Relaxed structures: Ta6Mo

Films of Ta6Mo were cut with (10-10) or (10-11) faces. Each has the bulk's composition, and bare surfaces. Indices refer to the conventional cell of the ordered crystal (R-3). On the cubic axes of the simpler crystal in which Mo and Ta aren't told apart, (10-10) is of the type {541} and (10-11) is of the type {653}. The in-plane lattice was held at the bulk's, and all atoms relaxed.

Ta6Mo (R-3), relaxed in r2SCAN:
{"group": "R-3", "cell": {"a": 12.234, "c": 2.86}, "sites": [["Mo", "3a", 0, 0, 0], ["Ta", "18f", 0.0473, 0.8114, 0.6842]]}

Ta6Mo (R-3), relaxed in PBEsol:
{"group": "R-3", "cell": {"a": 12.153, "c": 2.838}, "sites": [["Mo", "3a", 0, 0, 0], ["Ta", "18f", 0.0474, 0.8113, 0.6809]]}

Ta6Mo (R-3), relaxed in r2SCAN+rVV10:
{"group": "R-3", "cell": {"a": 12.202, "c": 2.85}, "sites": [["Mo", "3a", 0, 0, 0], ["Ta", "18f", 0.0473, 0.8113, 0.6836]]}

The (10-10) surface of Ta6Mo (R-3), 10.5 Å film, relaxed in r2SCAN:
21
Lattice="2.8594 0 0 0 12.2356 0 0 0 23.0613" pbc="T T F"
Ta 0.847 1.628 6.644
Ta 1.92 11.367 7.089
Ta 0.058 8.727 7.604
Mo 0.906 6.203 8.111
Ta 1.905 3.536 8.426
Ta 2.812 0.87 9.072
Ta 0.981 10.492 9.57
Ta 1.859 7.851 10.032
Ta 0.036 5.258 10.456
Ta 0.998 2.623 11.004
Mo 1.906 0 11.531
Ta 2.815 9.613 12.057
Ta 0.917 6.978 12.606
Ta 1.954 4.385 13.029
Ta 2.832 1.743 13.492
Ta 1.001 11.366 13.99
Ta 1.908 8.7 14.635
Mo 0.048 6.033 14.95
Ta 0.895 3.509 15.457
Ta 1.893 0.869 15.972
Ta 0.106 10.608 16.417

The (10-10) surface of Ta6Mo (R-3), 10.5 Å film, relaxed in PBEsol:
21
Lattice="2.8378 0 0 0 12.1527 0 0 0 23.0613" pbc="T T F"
Ta 0.838 1.617 6.672
Ta 1.902 11.288 7.112
Ta 0.054 8.665 7.628
Mo 0.9 6.157 8.138
Ta 1.891 3.518 8.44
Ta 2.792 0.863 9.085
Ta 0.971 10.421 9.581
Ta 1.856 7.801 10.048
Ta 0.027 5.219 10.466
Ta 0.976 2.605 11.002
Mo 1.892 0 11.531
Ta 2.807 9.548 12.059
Ta 0.919 6.934 12.596
Ta 1.928 4.352 13.013
Ta 2.812 1.731 13.48
Ta 0.991 11.29 13.976
Ta 1.893 8.635 14.622
Mo 0.046 5.996 14.923
Ta 0.892 3.488 15.433
Ta 1.881 0.865 15.95
Ta 0.108 10.536 16.389

The (10-10) surface of Ta6Mo (R-3), 10.5 Å film, relaxed in r2SCAN+rVV10:
21
Lattice="2.8502 0 0 0 12.2011 0 0 0 23.0613" pbc="T T F"
Ta 0.842 1.63 6.651
Ta 1.915 11.335 7.095
Ta 0.059 8.702 7.607
Mo 0.903 6.183 8.112
Ta 1.9 3.53 8.432
Ta 2.804 0.869 9.078
Ta 0.978 10.463 9.574
Ta 1.855 7.83 10.036
Ta 0.034 5.244 10.461
Ta 0.992 2.617 11.006
Mo 1.9 0 11.531
Ta 2.808 9.584 12.055
Ta 0.916 6.957 12.6
Ta 1.946 4.371 13.025
Ta 2.822 1.738 13.488
Ta 0.997 11.332 13.984
Ta 1.901 8.671 14.629
Mo 0.047 6.018 14.949
Ta 0.891 3.499 15.454
Ta 1.885 0.866 15.966
Ta 0.108 10.571 16.41

The (10-11) surface of Ta6Mo (R-3), 8.2 Å film, relaxed in r2SCAN:
21
Lattice="7.1282 0.0002 0 -3.3731 6.2797 0 0 0 20.9171" pbc="T T F"
Ta 1.882 1.431 6.787
Ta -1.338 4.899 7.149
Ta -0.808 1.9 7.403
Mo 3.372 5.608 7.855
Ta 3.78 2.904 8.104
Ta 4.093 0.091 8.404
Ta 1.093 3.508 8.747
Ta 1.475 0.761 9.337
Ta -1.546 4.285 9.745
Ta 5.996 1.461 10.095
Mo 2.992 5.003 10.459
Ta 3.361 2.266 10.823
Ta 0.401 5.721 11.172
Ta 0.754 2.966 11.58
Ta 1.135 0.218 12.17
Ta -1.865 3.635 12.513
Ta 5.576 0.823 12.813
Mo 2.611 4.398 13.062
Ta 3.037 1.827 13.514
Ta 0.193 5.107 13.768
Ta 0.347 2.295 14.13

The (10-11) surface of Ta6Mo (R-3), 8.2 Å film, relaxed in PBEsol:
21
Lattice="7.0799 0 0 -3.3504 6.2369 0 0 0 20.9171" pbc="T T F"
Ta 1.823 1.398 6.809
Ta -1.317 4.859 7.162
Ta -0.807 1.927 7.427
Mo 3.357 5.584 7.87
Ta 3.741 2.877 8.11
Ta 4.062 0.091 8.428
Ta 1.094 3.501 8.772
Ta 1.462 0.756 9.348
Ta -1.537 4.257 9.748
Ta 5.954 1.457 10.1
Mo 2.971 4.969 10.459
Ta 3.339 2.244 10.817
Ta 0.399 5.681 11.169
Ta 0.751 2.945 11.569
Ta 1.118 0.2 12.145
Ta -1.849 3.61 12.489
Ta 5.552 0.824 12.807
Mo 2.585 4.354 13.047
Ta 3.02 1.773 13.49
Ta 0.18 5.079 13.755
Ta 0.39 2.303 14.108

The (10-11) surface of Ta6Mo (R-3), 8.2 Å film, relaxed in r2SCAN+rVV10:
21
Lattice="7.1081 0.0001 0 -3.3636 6.2618 0 0 0 20.9171" pbc="T T F"
Ta 1.875 1.43 6.79
Ta -1.328 4.885 7.149
Ta -0.807 1.9 7.406
Mo 3.363 5.593 7.856
Ta 3.769 2.897 8.109
Ta 4.082 0.092 8.41
Ta 1.09 3.501 8.754
Ta 1.471 0.759 9.339
Ta -1.54 4.274 9.746
Ta 5.979 1.458 10.095
Mo 2.983 4.989 10.459
Ta 3.35 2.258 10.822
Ta 0.399 5.704 11.172
Ta 0.751 2.956 11.578
Ta 1.131 0.214 12.163
Ta -1.86 3.624 12.507
Ta 5.561 0.819 12.808
Mo 2.603 4.385 13.061
Ta 3.029 1.815 13.511
Ta 0.186 5.093 13.768
Ta 0.347 2.285 14.127
